Relaxed structures: Ta4AlC3

The amount of Cl in Ta4AlC3 was varied, by putting it in place of one C atom (site 1 of 2) in cells of 64 and 16 atoms. In each cell the atoms and the lattice relaxed.

Ta4AlC3 (P63/mmc), relaxed in r2SCAN+D3(BJ)-ATM:
{"group": "P6_3/mmc", "cell": {"a": 3.118, "c": 24.09}, "sites": [["Al", "2c", "1/3", "2/3", 0.25], ["C", "2a", 0, 0, 0], ["C", "4f", "1/3", "2/3", 0.6081], ["Ta", "4e", 0, 0, 0.1579], ["Ta", "4f", "1/3", "2/3", 0.0553]]}

Ta4AlC3 (P63/mmc), relaxed in HSE12s:
{"group": "P6_3/mmc", "cell": {"a": 3.111, "c": 24.135}, "sites": [["Al", "2c", "1/3", "2/3", 0.25], ["C", "2a", 0, 0, 0], ["C", "4f", "1/3", "2/3", 0.6077], ["Ta", "4e", 0, 0, 0.1573], ["Ta", "4f", "1/3", "2/3", 0.055]]}

Cl substituting for C (site 1 of 2) in Ta4AlC3 (P63/mmc), 4.17% Cl, relaxed in r2SCAN:
{"group": "P-3m1", "cell": {"a": 6.288, "c": 24.246}, "sites": [["Al", "2d", "1/3", "2/3", 0.7469], ["Al", "6i", 0.1664, 0.3328, 0.2516], ["C", "1b", 0, 0, 0.5], ["C", "2d", "1/3", "2/3", 0.119], ["C", "2d", "1/3", "2/3", 0.393], ["C", "3e", 0, 0.5, 0], ["C", "3f", 0, 0.5, 0.5], ["C", "6i", 0.1658, 0.3315, 0.8915], ["C", "6i", 0.1665, 0.333, 0.6072], ["Cl", "1a", 0, 0, 0], ["Ta", "2c", 0, 0, 0.1593], ["Ta", "2c", 0, 0, 0.3435], ["Ta", "2d", "1/3", "2/3", 0.5548], ["Ta", "2d", "1/3", "2/3", 0.9452], ["Ta", "6i", 0.0004, 0.5002, 0.3439], ["Ta", "6i", 0.006, 0.503, 0.8395], ["Ta", "6i", 0.1666, 0.3331, 0.445], ["Ta", "6i", 0.185, 0.3701, 0.0615]]}

Cl substituting for C (site 1 of 2) in Ta4AlC3 (P63/mmc), 4.17% Cl, relaxed in PBEsol:
{"group": "P-3m1", "cell": {"a": 6.261, "c": 24.113}, "sites": [["Al", "2d", "1/3", "2/3", 0.7473], ["Al", "6i", 0.1662, 0.3325, 0.2514], ["C", "1b", 0, 0, 0.5], ["C", "2d", "1/3", "2/3", 0.1175], ["C", "2d", "1/3", "2/3", 0.3928], ["C", "3e", 0, 0.5, 0], ["C", "3f", 0, 0.5, 0.5], ["C", "6i", 0.1661, 0.3322, 0.8913], ["C", "6i", 0.1665, 0.3331, 0.6073], ["Cl", "1a", 0, 0, 0], ["Ta", "2c", 0, 0, 0.1587], ["Ta", "2c", 0, 0, 0.3436], ["Ta", "2d", "1/3", "2/3", 0.5548], ["Ta", "2d", "1/3", "2/3", 0.945], ["Ta", "6i", 0.0004, 0.5002, 0.3438], ["Ta", "6i", 0.0057, 0.5029, 0.8401], ["Ta", "6i", 0.1666, 0.3333, 0.4451], ["Ta", "6i", 0.1829, 0.3658, 0.0611]]}

Cl substituting for C (site 1 of 2) in Ta4AlC3 (P63/mmc), 4.17% Cl, relaxed in r2SCAN+D3(BJ)-ATM:
{"group": "P-3m1", "cell": {"a": 6.274, "c": 24.189}, "sites": [["Al", "2d", "1/3", "2/3", 0.7469], ["Al", "6i", 0.1663, 0.3327, 0.2516], ["C", "1b", 0, 0, 0.5], ["C", "2d", "1/3", "2/3", 0.119], ["C", "2d", "1/3", "2/3", 0.3929], ["C", "3e", 0, 0.5, 0], ["C", "3f", 0, 0.5, 0.5], ["C", "6i", 0.1658, 0.3315, 0.8914], ["C", "6i", 0.1665, 0.3331, 0.6073], ["Cl", "1a", 0, 0, 0], ["Ta", "2c", 0, 0, 0.1594], ["Ta", "2c", 0, 0, 0.3433], ["Ta", "2d", "1/3", "2/3", 0.5549], ["Ta", "2d", "1/3", "2/3", 0.9452], ["Ta", "6i", 0.0004, 0.5002, 0.3436], ["Ta", "6i", 0.0059, 0.503, 0.8393], ["Ta", "6i", 0.1665, 0.3331, 0.445], ["Ta", "6i", 0.1849, 0.3699, 0.0615]]}

Cl substituting for C (site 1 of 2) in Ta4AlC3 (P63/mmc), 4.17% Cl, relaxed in HSE06:
{"group": "P-3m1", "cell": {"a": 6.278, "c": 24.173}, "sites": [["Al", "2d", "1/3", "2/3", 0.747], ["Al", "6i", 0.1667, 0.3335, 0.2514], ["C", "1b", 0, 0, 0.5], ["C", "2d", "1/3", "2/3", 0.1182], ["C", "2d", "1/3", "2/3", 0.3931], ["C", "3e", 0, 0.5, 0], ["C", "3f", 0, 0.5, 0.5], ["C", "6i", 0.166, 0.332, 0.8917], ["C", "6i", 0.1665, 0.333, 0.6071], ["Cl", "1a", 0, 0, 0], ["Ta", "2c", 0, 0, 0.159], ["Ta", "2c", 0, 0, 0.3437], ["Ta", "2d", "1/3", "2/3", 0.5549], ["Ta", "2d", "1/3", "2/3", 0.9446], ["Ta", "6i", 0.0005, 0.5003, 0.344], ["Ta", "6i", 0.0048, 0.5024, 0.8402], ["Ta", "6i", 0.1666, 0.3332, 0.445], ["Ta", "6i", 0.1841, 0.3682, 0.0614]]}
